Relaxed structures: Ag4Cu

In Ag4Cu, one Ag atom in 20 (next to 8 Ag and 4 Cu) was replaced by Zn or Au. All runs used one cell of 25 atoms, in which the atoms and the lattice relaxed.

Ag4Cu (I4/mmm), relaxed in r2SCAN:
{"group": "I4/mmm", "cell": {"a": 2.862, "c": 19.676}, "sites": [["Ag", "4e", 0, 0, 0.1967], ["Ag", "4e", 0, 0, 0.4102], ["Cu", "2a", 0, 0, 0]]}

Ag4Cu (I4/mmm), relaxed in PBEsol:
{"group": "I4/mmm", "cell": {"a": 2.835, "c": 19.406}, "sites": [["Ag", "4e", 0, 0, 0.1969], ["Ag", "4e", 0, 0, 0.4096], ["Cu", "2a", 0, 0, 0]]}

Ag4Cu (I4/mmm), relaxed in r2SCAN+SOC:
{"group": "I4/mmm", "cell": {"a": 2.862, "c": 19.657}, "sites": [["Ag", "4e", 0, 0, 0.1967], ["Ag", "4e", 0, 0, 0.4102], ["Cu", "2a", 0, 0, 0]]}

Ag4Cu (I4/mmm), relaxed in HSE06:
{"group": "I4/mmm", "cell": {"a": 2.882, "c": 19.971}, "sites": [["Ag", "4e", 0, 0, 0.1969], ["Ag", "4e", 0, 0, 0.4095], ["Cu", "2a", 0, 0, 0]]}

Ag4Cu (I4/mmm), relaxed in HISS:
{"group": "I4/mmm", "cell": {"a": 2.882, "c": 19.996}, "sites": [["Ag", "4e", 0, 0, 0.1968], ["Ag", "4e", 0, 0, 0.4095], ["Cu", "2a", 0, 0, 0]]}

Zn substituting for Ag (next to 8 Ag and 4 Cu) in Ag4Cu (I4/mmm), 1 in 20, relaxed in r2SCAN:
{"group": "I4", "cell": {"a": 6.38, "c": 19.645}, "sites": [["Ag", "2a", 0, 0, 0.0038], ["Ag", "2a", 0, 0, 0.3961], ["Ag", "2a", 0, 0, 0.7926], ["Ag", "8c", 0.0978, 0.3008, 0.2886], ["Ag", "8c", 0.099, 0.2979, 0.5046], ["Ag", "8c", 0.1003, 0.3009, 0.8973], ["Ag", "8c", 0.1033, 0.3015, 0.1103], ["Cu", "2a", 0, 0, 0.1991], ["Cu", "8c", 0.0972, 0.2891, 0.6986], ["Zn", "2a", 0, 0, 0.6107]]}

Zn substituting for Ag (next to 8 Ag and 4 Cu) in Ag4Cu (I4/mmm), 1 in 20, relaxed in PBEsol:
{"group": "I4", "cell": {"a": 6.321, "c": 19.394}, "sites": [["Ag", "2a", 0, 0, 0.3928], ["Ag", "2a", 0, 0, 0.6036], ["Ag", "2a", 0, 0, 0.9964], ["Ag", "8c", 0.0981, 0.3007, 0.8894], ["Ag", "8c", 0.0992, 0.2982, 0.1042], ["Ag", "8c", 0.1003, 0.3008, 0.4974], ["Ag", "8c", 0.103, 0.3015, 0.7098], ["Cu", "2a", 0, 0, 0.7992], ["Cu", "8c", 0.0975, 0.2903, 0.2988], ["Zn", "2a", 0, 0, 0.2092]]}

Zn substituting for Ag (next to 8 Ag and 4 Cu) in Ag4Cu (I4/mmm), 1 in 20, relaxed in r2SCAN+SOC:
{"group": "I4", "cell": {"a": 6.38, "c": 19.628}, "sites": [["Ag", "2a", 0, 0, 0.3926], ["Ag", "2a", 0, 0, 0.6038], ["Ag", "2a", 0, 0, 0.9961], ["Ag", "8c", 0.0978, 0.3008, 0.8887], ["Ag", "8c", 0.099, 0.2979, 0.1045], ["Ag", "8c", 0.1003, 0.3009, 0.4973], ["Ag", "8c", 0.1033, 0.3015, 0.7103], ["Cu", "2a", 0, 0, 0.7991], ["Cu", "8c", 0.0972, 0.2892, 0.2986], ["Zn", "2a", 0, 0, 0.2106]]}

Zn substituting for Ag (next to 8 Ag and 4 Cu) in Ag4Cu (I4/mmm), 1 in 20, relaxed in HSE06:
{"group": "I4", "cell": {"a": 6.435, "c": 19.887}, "sites": [["Ag", "2a", 0, 0, 0.0038], ["Ag", "2a", 0, 0, 0.3965], ["Ag", "2a", 0, 0, 0.7926], ["Ag", "8c", 0.0983, 0.3006, 0.2895], ["Ag", "8c", 0.0991, 0.2984, 0.5042], ["Ag", "8c", 0.1002, 0.3006, 0.8974], ["Ag", "8c", 0.1038, 0.3015, 0.1097], ["Cu", "2a", 0, 0, 0.1991], ["Cu", "8c", 0.0977, 0.2916, 0.6988], ["Zn", "2a", 0, 0, 0.6097]]}

Au substituting for Ag (next to 8 Ag and 4 Cu) in Ag4Cu (I4/mmm), 1 in 20, relaxed in r2SCAN:
{"group": "I4", "cell": {"a": 6.412, "c": 19.61}, "sites": [["Ag", "2a", 0, 0, 0.3909], ["Ag", "2a", 0, 0, 0.6031], ["Ag", "2a", 0, 0, 0.9962], ["Ag", "8c", 0.0994, 0.3003, 0.8895], ["Ag", "8c", 0.0995, 0.2997, 0.1033], ["Ag", "8c", 0.0996, 0.299, 0.71], ["Ag", "8c", 0.1001, 0.3003, 0.4968], ["Au", "2a", 0, 0, 0.2118], ["Cu", "2a", 0, 0, 0.7999], ["Cu", "8c", 0.0995, 0.299, 0.2998]]}

Au substituting for Ag (next to 8 Ag and 4 Cu) in Ag4Cu (I4/mmm), 1 in 20, relaxed in PBEsol:
{"group": "I4", "cell": {"a": 6.348, "c": 19.368}, "sites": [["Ag", "2a", 0, 0, 0.3912], ["Ag", "2a", 0, 0, 0.603], ["Ag", "2a", 0, 0, 0.9965], ["Ag", "8c", 0.0996, 0.3003, 0.8902], ["Ag", "8c", 0.0997, 0.2998, 0.1031], ["Ag", "8c", 0.0997, 0.2992, 0.7094], ["Ag", "8c", 0.1, 0.3002, 0.497], ["Au", "2a", 0, 0, 0.2109], ["Cu", "2a", 0, 0, 0.8], ["Cu", "8c", 0.0997, 0.2993, 0.2999]]}

Au substituting for Ag (next to 8 Ag and 4 Cu) in Ag4Cu (I4/mmm), 1 in 20, relaxed in r2SCAN+SOC:
{"group": "I4", "cell": {"a": 6.41, "c": 19.587}, "sites": [["Ag", "2a", 0, 0, 0.0031], ["Ag", "2a", 0, 0, 0.3961], ["Ag", "2a", 0, 0, 0.7911], ["Ag", "8c", 0.0993, 0.3004, 0.2895], ["Ag", "8c", 0.0994, 0.2995, 0.5034], ["Ag", "8c", 0.0998, 0.2991, 0.11], ["Ag", "8c", 0.1001, 0.3004, 0.8969], ["Au", "2a", 0, 0, 0.6118], ["Cu", "2a", 0, 0, 0.1999], ["Cu", "8c", 0.0994, 0.2984, 0.6997]]}

Au substituting for Ag (next to 8 Ag and 4 Cu) in Ag4Cu (I4/mmm), 1 in 20, relaxed in HSE06:
{"group": "I4", "cell": {"a": 6.451, "c": 19.909}, "sites": [["Ag", "2a", 0, 0, 0.0031], ["Ag", "2a", 0, 0, 0.3965], ["Ag", "2a", 0, 0, 0.7915], ["Ag", "8c", 0.0992, 0.3003, 0.2901], ["Ag", "8c", 0.0993, 0.2994, 0.5033], ["Ag", "8c", 0.1, 0.3003, 0.8971], ["Ag", "8c", 0.1005, 0.2992, 0.1094], ["Au", "2a", 0, 0, 0.6108], ["Cu", "2a", 0, 0, 0.1999], ["Cu", "8c", 0.0993, 0.2979, 0.6997]]}

Au substituting for Ag (next to 8 Ag and 4 Cu) in Ag4Cu (I4/mmm), 1 in 20, relaxed in HISS:
{"group": "I4", "cell": {"a": 6.453, "c": 19.918}, "sites": [["Ag", "2a", 0, 0, 0.3915], ["Ag", "2a", 0, 0, 0.6032], ["Ag", "2a", 0, 0, 0.9964], ["Ag", "8c", 0.0992, 0.3003, 0.8902], ["Ag", "8c", 0.0993, 0.2993, 0.1034], ["Ag", "8c", 0.0999, 0.3003, 0.497], ["Ag", "8c", 0.1007, 0.2991, 0.7094], ["Au", "2a", 0, 0, 0.2108], ["Cu", "2a", 0, 0, 0.7999], ["Cu", "8c", 0.0992, 0.2978, 0.2996]]}
